Computed properties of Nb4Pd9Pt3 (Cm)

Nb4Pd9Pt3 was modelled from NbPt3 (Pmmn) by replacing 75% of the Pt by Pd in an ordered pattern.

VASP relaxed the cell in r2SCAN, with PBE PAW potentials (Nb_sv, Pd, Pt), a 450 eV cutoff, Gaussian smearing of 0.1 eV. A copy was also relaxed with PBEsol (VASP) and the machine-learned potential PET-OMat-S.

Computing times, on virtual CPUs of a shared Intel Xeon server
Method | k-points | One run
r2SCAN (VASP) | 6×6×6 | 2.9 min on 16 CPUs
PBEsol (VASP) | 6×6×6 | 3.2 min on 8 CPUs
PET-OMat-S | n/a | under 1 s on 1 CPU
One run is the wall time to compute the 16-atom cell from scratch, at fixed geometry with those k-points, plus any analysis of its bands, orbitals and charges, which differs between methods.

The density of states is a broadened average over interpolated bands, and can be 20% or more from the value at the Fermi level itself.

data_Nb4Pd9Pt3
_symmetry_space_group_name_H-M 'Cm'
_symmetry_Int_Tables_number 8
_cell_length_a 9.736
_cell_length_b 9.146
_cell_length_c 7.368
_cell_angle_alpha 90
_cell_angle_beta 131.31
_cell_angle_gamma 90
loop_
_atom_site_label
_atom_site_fract_x
_atom_site_fract_y
_atom_site_fract_z
Nb1 0.1694 0.2521 0.4969
Nb2 0.5831 0 0.0022
Nb3 0.0789 0 0.0015
Pd1 0.418 0.2485 0.9992
Pd2 0.8333 0 0.5028
Pd3 0.3326 0 0.5052
Pd4 0.0424 0.2499 0.7492
Pd5 0.2082 0 0.7491
Pt1 0.7104 0 0.7505
Pt2 0.2897 0.2499 0.2494
Pd6 0.9585 0 0.2508
Pd7 0.4562 0 0.2484

At 0 K, PET-OMat-S finds no imaginary vibration in a supercell of 64 atoms. Its r2SCAN energy of mixing from NbPt3 and NbPd3 in the Pmmn structure is −31 meV/atom.

Property | Method and value
Formation energy (eV/atom) | r2SCAN gives −0.548, PBEsol gives −0.550, PET-OMat-S gives −0.518
Volume per atom (Å³) | r2SCAN gives 15.40, PBEsol gives 15.05, PET-OMat-S gives 15.71
Bulk modulus (GPa) | PET-OMat-S gives 211
Density of states within 0.4 eV of E_F (states/eV per atom) | r2SCAN gives 0.51, PBEsol gives 0.54

It has no band gap in r2SCAN, and the states at the Fermi level are mainly Pd d and Nb d.